Relaxed structures: Cs2Cu2Cl3Br3

In Cs2Cu2Cl3Br3, every Cs atom was replaced by K, Rb or Tl. Each began in the structure of Cs2Cu2Cl3Br3, and the atoms and the lattice relaxed within its symmetry.

Cs2Cu2Cl3Br3 (Cm), spin-polarized, relaxed in PBEsol (GPAW):
{"group": "Cm", "cell": {"a": 12.565, "b": 7.175, "c": 6.19, "beta": 91.84}, "sites": [["Br", "2a", 0.332, 0.5, 0.2718], ["Br", "4b", 0.424, 0.2575, 0.7467], ["Cl", "2a", 0.1591, 0, 0.6797], ["Cl", "4b", 0.0763, 0.2267, 0.2071], ["Cs", "2a", 0.1694, 0.5, 0.7466], ["Cs", "2a", 0.3296, 0, 0.2319], ["Cu", "2a", 0.0036, 0, 0.4733], ["Cu", "2a", 0.0059, 0, 0.9792]]}

Rb2Cu2Cl3Br3 (Cm), held on the lattice of Cs2Cu2Cl3Br3, spin-polarized, relaxed in PBEsol (GPAW):
{"group": "Cm", "cell": {"a": 12.572, "b": 7.167, "c": 6.189, "beta": 91.84}, "sites": [["Br", "2a", 0.3305, 0.5, 0.2765], ["Br", "4b", 0.4251, 0.2563, 0.7478], ["Cl", "2a", 0.161, 0, 0.6739], ["Cl", "4b", 0.0771, 0.2267, 0.204], ["Cu", "2a", 0.0039, 0, 0.4725], ["Cu", "2a", 0.0065, 0, 0.9779], ["Rb", "2a", 0.1711, 0.5, 0.7508], ["Rb", "2a", 0.3228, 0, 0.2349]]}
